NiCoAl4 (P3m1)

NiCoAl4 was derived from NiCuAl4 (P3m1; itself made from Al by substitution) by replacing Cu by Co.

r2SCAN: meta-GGA DFT (VASP), gave the structure
PBEsol: plane-wave DFT (VASP), relaxed for itself
PET-OMat-S: machine-learned potential, relaxed for itself
MS-B86bl: meta-GGA DFT (VASP), relaxed for itself

Computing times, on virtual CPUs of a shared Intel Xeon server
Method | k-points | One run
r2SCAN (VASP) | 15×15×3 | 9.8 min on 2 CPUs
PBEsol (VASP) | 15×15×3 | 3.3 min on 1 CPU
MS-B86bl (VASP) | 15×15×3 | 4.1 min on 4 CPUs
PET-OMat-S | n/a | under 1 s on 1 CPU
One run is the wall time to compute the 6-atom cell from scratch, at fixed geometry with those k-points, plus any analysis of its bands, orbitals and charges, which differs between methods.

r2SCAN tends to overstate a metal's moments. Optical values are for the mean permittivity over polarisations, from direct transitions, broadened by 0.1 eV or more, and lack excitons, local fields and phonons. They have a k-mesh of their own (24×24×6), which can leave them a few per cent off. Free electrons have Gaussian fillings of 0.2 eV here, and an assumed damping of 0.1 eV. In tests on known metals, the reflectance of orange or red light was typically 5 points off, but up to 30 in coloured ones such as copper and gold. In tests on known crystals, the index and extinction at 193 nm were typically 0.1 off, and at times 0.6. MS-B86bl is a meta-GGA “made simple”, meant for molecules on metals. Bulk NiCoAl4 was computed with parallel spins. At its relaxed geometry under PBEsol, the lower of two antiparallel starts ends within 15 meV per magnetic atom, so the true order is left open. That test may not hold for r2SCAN, which finds much larger moments.

Property | r2SCAN | PBEsol | PET-OMat-S | MS-B86bl
Formation energy (eV/atom) | −0.221 | −0.242 | −0.240 | −0.235
Spin moment per atom (μB) | 0.15 | 0.09 | n/a | 0.13
Volume per atom (Å³) | 13.37 | 13.41 | 13.74 | 13.64
Reflectance at 589 nm (%) | 64.3 | 60.5 | n/a | n/a
Refractive index at 589 nm | 2.48 | 2.72 | n/a | n/a
Extinction coefficient at 193 nm | 2.34 | 2.24 | n/a | n/a

It has no band gap in r2SCAN, and the states at the Fermi level are mainly Co d and Ni d. SCAN in the program GPAW has no result, as it didn't converge within the allowed steps.

At 0 K, PET-OMat-S finds no imaginary vibration in a supercell of 24 atoms.

The crystal is trigonal (P3m1). Its primitive cell in extended XYZ format, in Å:
6
Lattice="1.3808 0 2.3917 -2.7617 0 0 0 -12.1489 0" pbc="T T T"
Al 0 -11.864 0
Al -1.381 -2.022 0.797
Al 0 -4.345 1.594
Al -1.381 -8.088 0.797
Ni 0 -10.012 1.594
Co 0 -6.19 0